Crystal record: CaBe2CS (P3m1)

The starting structure is that of CaBe2P2 (P-3m1), with P replaced by equal parts of C and S in one ordered arrangement.

Method
PBE: plane-wave DFT (VASP), gave the structure
HSE06@PBE: hybrid DFT (GPAW), at the PBE geometry
PET-OMat-S: machine-learned potential, relaxed for itself
GLLB-SC: DFT with a model potential (GPAW), at the PBE geometry

The HSE06@PBE k-mesh misses a band edge, which was reached by a step of 0.15 eV along the PBE bands. The formation energy's elemental references include diamond-cubic C and the S8 molecule.

Structure
The crystal is trigonal (P3m1). Its primitive cell in JSON:
{"lattice_angstrom": [[3.4319, 0.0, 0.0], [-1.716, 2.9722, 0.0], [0.0, 0.0, 6.3509]], "species": ["Be", "Be", "C", "S", "Ca"], "fractional": [[0.0, 0.0, 0.3569], [0.6667, 0.3333, 0.5683], [0.6667, 0.3333, 0.2963], [0.0, 0.0, 0.7185], [0.3333, 0.6667, 0.0599]]}

Properties
Property | Method and value
Band gap (eV) | PBE gives 1.23, HSE06@PBE gives 2.16, GLLB-SC gives 2.44
Formation energy (eV/atom) | PBE gives −0.536, PET-OMat-S gives −0.550
Volume per atom (Å³) | PBE gives 12.96, PET-OMat-S gives 12.93
Mean static permittivity | PBE gives 14.6
Bulk modulus (GPa) | PBE gives 93, PET-OMat-S gives 93
Harmonic-mean electron mass (m_e) | GLLB-SC gives 0.584

In PBE the gap is indirect.

Stability
At 0 K, PBE finds no imaginary vibration at the zone centre.

Computing times, on virtual CPUs of a shared server
Method | k-points | One run
PBE (VASP) | 9×9×4 | not given
GLLB-SC (GPAW) | 9×9×4 | 62 s on 2 CPUs
HSE06@PBE (GPAW) | 5×5×2 | 25 s on 1 CPU
PET-OMat-S | n/a | under 1 s on 1 CPU
One run is the wall time to compute the 5-atom cell from scratch, at fixed geometry with those k-points, plus any analysis of its bands, orbitals and charges, which differs between methods.